Crystal record: BaCaMnZn2As2O2 (I4mm)

BaCaMnZn2As2O2 was modelled from BaSrMnZn2As2O2 (I4mm) by replacing Sr by Ca.

Method
We optimised the atoms and lattice with plane-wave r2SCAN in VASP, keeping the symmetry. For comparison we relaxed it with PBEsol (VASP) and the machine-learned potential SevenNet-0.

Computing times, on virtual CPUs of a shared Intel Xeon server
Method | k-points | One run
r2SCAN (VASP) | 8×8×8 | not given
PBEsol (VASP) | 8×8×8 | not given
HSE06 (VASP) | 5×5×5 | not given
SevenNet-0 | n/a | under 1 s on 1 CPU
PBEsol+DMFT (w2dynamics) | 8×8×8 | 10 min on 8 CPUs
One run is the wall time to compute the 9-atom cell from scratch, at fixed geometry with those k-points, plus any analysis of its bands, orbitals and charges, which differs between methods. DMFT's k-points and times are for primitive cells, which can have fewer atoms, and one run covers its bands and all the iterations of its loop.

r2SCAN tends to overstate a metal's moments. The formation energy's elemental references include antiferromagnetic fcc Mn. The density of states is a broadened average over interpolated bands, and can be 20% or more from the value at the Fermi level itself. The spins were started parallel, and another order may lie lower. A review of the runs doubts the spin moment per atom from HSE06 (VASP), as the k-mesh, or the interpolation on it, may be too coarse.

Structure
The crystal is tetragonal (I4mm). Its primitive cell in extended XYZ format, in Å:
9
Lattice="-4.1349 0 0 0 -4.1349 0 -2.0675 2.0675 9.4918" pbc="T T T"
O -4.135 -2.067 7.569
O -2.067 0 7.569
Mn -4.135 0 7.439
Zn -4.135 -2.067 3.16
Zn -2.067 0 3.16
As -2.067 -2.067 1.67
As -4.135 0 4.662
Ca -2.067 -2.067 6.19
Ba -2.067 -2.067 9.478

Properties
Property | Method and value
Formation energy (eV/atom) | r2SCAN gives −1.573, PBEsol gives −1.334
Spin moment per atom (μB) | r2SCAN gives 0.54, PBEsol gives 0.48
Volume per atom (Å³) | r2SCAN gives 18.03, PBEsol gives 17.29, SevenNet-0 gives 18.89
Bulk modulus (GPa) | SevenNet-0 gives 58
Density of states at E_F (states/eV per atom) | r2SCAN gives 0.08, PBEsol gives 0.31

It has no band gap in r2SCAN. Dynamical mean-field theory (PBEsol+DMFT in w2dynamics; U = 6.8 eV and J = 0.76 eV on Mn d; a static U of 2 eV on As p and 8 eV on O p) describes the paramagnet at 600 K. Such results depend on U and J, and a gap is typically 0.6 eV off. The paramagnet is an insulator, whose gap is set by a wide band with few states. It has a gap of about 0.7 eV and unscreened d moments of up to 4.6 μB.

Stability
At 0 K, SevenNet-0 finds no imaginary vibration in a supercell of 36 atoms.